SrCo2B2 (Fddd)

This crystal was modelled from SrIr2B2 (Fddd) by replacing Ir by Co.

How was it computed?
VASP relaxed the cell in r2SCAN, with PBE PAW potentials (B, Co, Sr_sv), a 520 eV cutoff, Gaussian smearing of 0.1 eV. A copy was also relaxed with PBEsol (VASP) and the machine-learned potential PET-OMat-S.

Computing times, on virtual CPUs of a shared Intel Xeon server
Method | k-points | One run
r2SCAN (VASP) | 7×7×7 | not given
r2SCAN (GPAW) | 7×7×7 | 6.8 min on 8 CPUs
PBEsol (VASP) | 7×7×7 | not given
PET-OMat-S | n/a | under 1 s on 1 CPU
PBEsol+DMFT (w2dynamics) | 8×8×8 | not given
One run is the wall time to compute the 10-atom cell from scratch, at fixed geometry with those k-points, plus any analysis of its bands, orbitals and charges, which differs between methods. DMFT's k-points and times are for primitive cells, which can have fewer atoms, and one run covers its bands and all the iterations of its loop.

The properties listed below are for a state with no moment on Co. The density of states is a broadened average over interpolated bands, and can be 20% or more from the value at the Fermi level itself.

Where are the atoms?
The crystal is orthorhombic (Fddd). Its primitive cell in extended XYZ format, in Å:
10
Lattice="3.728 -2.404 5.0434 -1.5518 -2.4064 5.0434 2.1763 -4.8104 0" pbc="T T T"
B -0.176 -1.59 2.522
B -0.288 -3.222 5.043
B 2.352 -3.22 2.522
B 4.64 -6.399 5.043
Sr 3.264 -7.216 7.565
Sr 2.176 -4.81 5.043
Co 1.088 -2.405 1.232
Co 2.176 -4.81 1.289
Co 1.088 -2.405 3.811
Co 2.176 -4.81 8.798

What is known of its stability?
At 0 K, PET-OMat-S finds no imaginary vibration in a supercell of 80 atoms.

What does the calculation predict?
Method | Formation energy (eV/atom) | Volume per atom (Å³) | Bulk modulus (GPa) | Density of states at E_F (states/eV per atom)
r2SCAN | −0.203 | 12.81 | n/a | 0.24
PBEsol | −0.268 | 12.57 | n/a | 0.26
PET-OMat-S | −0.214 | 13.06 | 135 | n/a

It has no band gap in r2SCAN, and the states at the Fermi level are mainly Co d. Dynamical mean-field theory (PBEsol+DMFT in w2dynamics; U = 7.3 eV and J = 0.88 eV on Co d) describes the paramagnet at 600 K. Such results depend on U and J. The paramagnet is a Fermi liquid. It has a mass enhancement of 1.2 and no large unscreened d moment.